Crystal record: NiAgIr3 (Cm)

This crystal was derived from NiAgCu3 (Cm; itself made from Cu by substitution) by replacing Cu by Ir.

Method
PBEsol: plane-wave DFT (Quantum ESPRESSO), gave the structure
MACE-MPA-0: machine-learned potential, relaxed for itself

Computing times, on virtual CPUs of a shared Intel Xeon server
Method | k-points | One run
PBEsol (Quantum ESPRESSO) | 15×15×15 | 5.1 min on 16 CPUs
MACE-MPA-0 | n/a | under 1 s on 1 CPU
One run is the wall time to compute the 5-atom cell from scratch, at fixed geometry with those k-points, plus any analysis of its bands, orbitals and charges, which differs between methods.

The properties listed below are for a state with no moment on Ni. The density of states is a broadened average over interpolated bands, and can be 20% or more from the value at the Fermi level itself.

Properties
Formation energy (eV/atom): PBEsol gives 0.222, MACE-MPA-0 gives 0.226
Volume per atom (Å³): PBEsol gives 13.87, MACE-MPA-0 gives 14.40
Bulk modulus (GPa): MACE-MPA-0 gives 234
Density of states at E_F (states/eV per atom): PBEsol gives 1.25

It has no band gap in PBEsol, and the states at the Fermi level are mainly Ir d and Ni d.

Stability
At 0 K, MACE-MPA-0 finds no imaginary vibration in a supercell of 80 atoms. In PBEsol it is unstable against its elements.

Structure
The crystal is monoclinic (Cm). Its primitive cell in extended XYZ format, in Å:
5
Lattice="0 -2.7126 0 -4.4779 1.3563 0.0296 -1.1842 1.3563 -5.7015" pbc="T T T"
Ni -1.982 -1.356 -1.131
Ir -1.196 -1.356 -5.615
Ir -3.626 1.356 -4.67
Ir -1.659 0 -3.423
Ag -4.045 0 -2.206